Relaxed structures: TiIrGe

In TiIrGe, a fraction x of the Ge atoms was replaced by Si. Every composition used one cell of 9 atoms with 3 of these sites, and the atoms and the lattice relaxed.

TiIrGe (P-62m), unstable to distortion according to a learned potential, relaxed in PBEsol (GPAW):
{"group": "P-62m", "cell": {"a": 6.385, "c": 3.832}, "sites": [["Ge", "1a", 0, 0, 0], ["Ge", "2d", "1/3", "2/3", 0.5], ["Ir", "3g", 0, 0.7505, 0.5], ["Ti", "3f", 0, 0.4243, 0]]}

Ti3Ir3SiGe2 (P-62m), relaxed in PBEsol (GPAW):
{"group": "P-62m", "cell": {"a": 6.388, "c": 3.744}, "sites": [["Ge", "2d", "1/3", "2/3", 0.5], ["Ir", "3g", 0, 0.7549, 0.5], ["Si", "1a", 0, 0, 0], ["Ti", "3f", 0, 0.4186, 0]]}

Ti3Ir3Si2Ge (P-6), relaxed in r2SCAN (VASP):
{"group": "P-6", "cell": {"a": 6.346, "c": 3.795}, "sites": [["Ge", "1f", "2/3", "1/3", 0.5], ["Ir", "3k", 0.0091, 0.755, 0.5], ["Si", "1a", 0, 0, 0], ["Si", "1d", "1/3", "2/3", 0.5], ["Ti", "3j", 0.009, 0.4277, 0]]}

TiIrSi (P-62m), relaxed in r2SCAN (VASP):
{"group": "P-62m", "cell": {"a": 6.282, "c": 3.813}, "sites": [["Ir", "3g", 0, 0.7472, 0.5], ["Si", "1a", 0, 0, 0], ["Si", "2d", "1/3", "2/3", 0.5], ["Ti", "3f", 0, 0.4265, 0]]}

TiIrSi (P-62m), relaxed in PBEsol (GPAW):
{"group": "P-62m", "cell": {"a": 6.265, "c": 3.782}, "sites": [["Ir", "3g", 0, 0.7485, 0.5], ["Si", "1a", 0, 0, 0], ["Si", "2d", "1/3", "2/3", 0.5], ["Ti", "3f", 0, 0.4245, 0]]}
